Relaxed structures: GaAl3B2N6

One point defect at a time was put into GaAl3B2N6: Ga-on-B antisite (site 1 of 2); B vacancy (site 2 of 2); N vacancy (site 6 of 6). The perfect cell has 36 atoms. Its lattice was held, and the atoms relaxed.

A neutral Ga-on-B antisite (site 1 of 2) in GaAl3B2N6 (Cm), 36-atom cell, relaxed in PBEsol (VASP):
36
Lattice="1.8427 0 -6.7304 -5.4419 -4.3934 -0.0728 -5.4419 4.3934 -0.0728" pbc="T T T"
N -1.137 -1.464 -6.377
N -6.605 0.018 -6.441
N -1.163 1.447 -6.369
N -3.706 -2.928 -5.788
N -3.706 -0.001 -5.788
N -3.699 2.929 -5.734
Al -8.163 0.036 -5.417
Al -2.719 -1.464 -5.321
Al -2.721 1.428 -5.344
Ga -5.377 -2.967 -4.953
Ga -5.377 0.038 -4.953
Ga -5.41 2.929 -4.902
N -5.376 -1.464 -3.824
N -5.613 1.463 -3.695
N -0.171 0.002 -3.622
N -7.899 0.239 -3.58
N -2.457 1.226 -3.507
N -2.305 -1.464 -3.449
Ga -7.099 -1.464 -3.071
B -1.61 -0.06 -2.975
B -7.052 1.525 -3.048
Al -9.531 0.038 -2.678
Al -3.98 -1.464 -2.613
Al -4.09 1.427 -2.605
N -4.153 -2.91 -1.49
N -4.153 -0.019 -1.49
N -4.121 2.929 -1.512
N -1.524 -0.005 -1.375
N -6.966 1.47 -1.448
N -6.956 -1.464 -1.213
Al -5.934 -2.942 -0.834
Al -5.934 0.013 -0.834
Al -5.945 2.929 -0.837
B -8.358 -1.464 -0.562
B -2.918 -0.006 -0.551
B -8.36 1.47 -0.624

A neutral N vacancy (site 6 of 6) in GaAl3B2N6 (Cm), 36-atom cell, spin-polarized, relaxed in PBEsol (VASP):
35
Lattice="1.8427 0 -6.7304 -5.4419 -4.3934 -0.0728 -5.4419 4.3934 -0.0728" pbc="T T T"
N -1.123 -1.464 -6.4
N -6.6 -0.009 -6.435
N -1.158 1.473 -6.362
N -3.71 -2.93 -5.764
N -3.71 0.001 -5.764
N -3.74 2.929 -5.741
Al -8.175 0.001 -5.399
Al -2.698 -1.464 -5.335
Al -2.733 1.464 -5.326
Ga -5.385 -2.953 -4.93
Ga -5.385 0.024 -4.93
Ga -5.428 2.929 -4.893
N -5.582 -1.464 -3.753
N -5.587 1.461 -3.679
N -0.146 0.003 -3.606
N -7.769 -0.077 -3.516
N -2.332 -1.464 -3.444
N -2.327 1.541 -3.443
B -7.02 -1.464 -3.294
B -6.991 1.465 -3.007
B -1.549 0 -2.934
Al -9.471 -0.03 -2.653
Al -4.05 -1.464 -2.601
Al -4.029 1.495 -2.58
N -4.116 -2.948 -1.518
N -4.116 0.019 -1.518
N -1.513 0.069 -1.373
N -6.955 1.395 -1.446
N -4.186 2.929 -1.443
Al -5.969 -2.758 -0.884
Al -5.969 -0.171 -0.884
Al -6.006 2.929 -0.82
B -8.354 1.437 -0.655
B -2.912 0.027 -0.582
B -8.526 -1.464 -0.467
